Relaxed structures: Ti7Mo6

Biaxial strain was applied to Ti7Mo6 in the (0001) plane. Positive strain is tensile. The atoms and the rest of the lattice relaxed, so that the only stress is the imposed one.

Ti7Mo6 (R-3m), -0.75% biaxial strain in the (0001) plane, relaxed in r2SCAN (VASP):
{"group": "R-3m", "cell": {"a": 5.108, "c": 28.63}, "sites": [["Mo", "18h", 0.0025, 0.5012, 0.4105], ["Ti", "3a", 0, 0, 0], ["Ti", "6c", 0, 0, 0.1677], ["Ti", "6c", 0, 0, 0.352], ["Ti", "6c", 0, 0, 0.458]]}

Ti7Mo6 (R-3m), -0.75% biaxial strain in the (0001) plane, relaxed in PBEsol (VASP):
{"group": "R-3m", "cell": {"a": 5.079, "c": 28.214}, "sites": [["Mo", "18h", 0.0025, 0.5013, 0.4105], ["Ti", "3a", 0, 0, 0], ["Ti", "6c", 0, 0, 0.1676], ["Ti", "6c", 0, 0, 0.3518], ["Ti", "6c", 0, 0, 0.4576]]}

Ti7Mo6 (R-3m), +0.75% biaxial strain in the (0001) plane, relaxed in r2SCAN (VASP):
{"group": "R-3m", "cell": {"a": 5.185, "c": 28.203}, "sites": [["Mo", "18h", 0.0029, 0.5014, 0.4105], ["Ti", "3a", 0, 0, 0], ["Ti", "6c", 0, 0, 0.1677], ["Ti", "6c", 0, 0, 0.3517], ["Ti", "6c", 0, 0, 0.4577]]}

Ti7Mo6 (R-3m), +0.75% biaxial strain in the (0001) plane, relaxed in PBEsol (VASP):
{"group": "R-3m", "cell": {"a": 5.155, "c": 27.773}, "sites": [["Mo", "18h", 0.0029, 0.5015, 0.4106], ["Ti", "3a", 0, 0, 0], ["Ti", "6c", 0, 0, 0.1675], ["Ti", "6c", 0, 0, 0.3516], ["Ti", "6c", 0, 0, 0.4572]]}

Ti7Mo6 (R-3m), +1.5% biaxial strain in the (0001) plane, relaxed in r2SCAN (VASP):
{"group": "R-3m", "cell": {"a": 5.224, "c": 27.99}, "sites": [["Mo", "18h", 0.003, 0.5015, 0.4106], ["Ti", "3a", 0, 0, 0], ["Ti", "6c", 0, 0, 0.1676], ["Ti", "6c", 0, 0, 0.3516], ["Ti", "6c", 0, 0, 0.4574]]}

Ti7Mo6 (R-3m), +1.5% biaxial strain in the (0001) plane, relaxed in PBEsol (VASP):
{"group": "R-3m", "cell": {"a": 5.194, "c": 27.559}, "sites": [["Mo", "18h", 0.0031, 0.5015, 0.4106], ["Ti", "3a", 0, 0, 0], ["Ti", "6c", 0, 0, 0.1675], ["Ti", "6c", 0, 0, 0.3515], ["Ti", "6c", 0, 0, 0.457]]}

Ti7Mo6 (R-3m), +1.5% biaxial strain in the (0001) plane, other dimensions held, relaxed in r2SCAN (VASP):
{"group": "R-3m", "cell": {"a": 5.224, "c": 28.415}, "sites": [["Mo", "18h", 0.0028, 0.5014, 0.4105], ["Ti", "3a", 0, 0, 0], ["Ti", "6c", 0, 0, 0.1677], ["Ti", "6c", 0, 0, 0.3517], ["Ti", "6c", 0, 0, 0.4573]]}

Ti7Mo6 (R-3m), +1.5% biaxial strain in the (0001) plane, other dimensions held, relaxed in PBEsol (VASP):
{"group": "R-3m", "cell": {"a": 5.194, "c": 27.99}, "sites": [["Mo", "18h", 0.0029, 0.5014, 0.4106], ["Ti", "3a", 0, 0, 0], ["Ti", "6c", 0, 0, 0.1675], ["Ti", "6c", 0, 0, 0.3516], ["Ti", "6c", 0, 0, 0.4569]]}
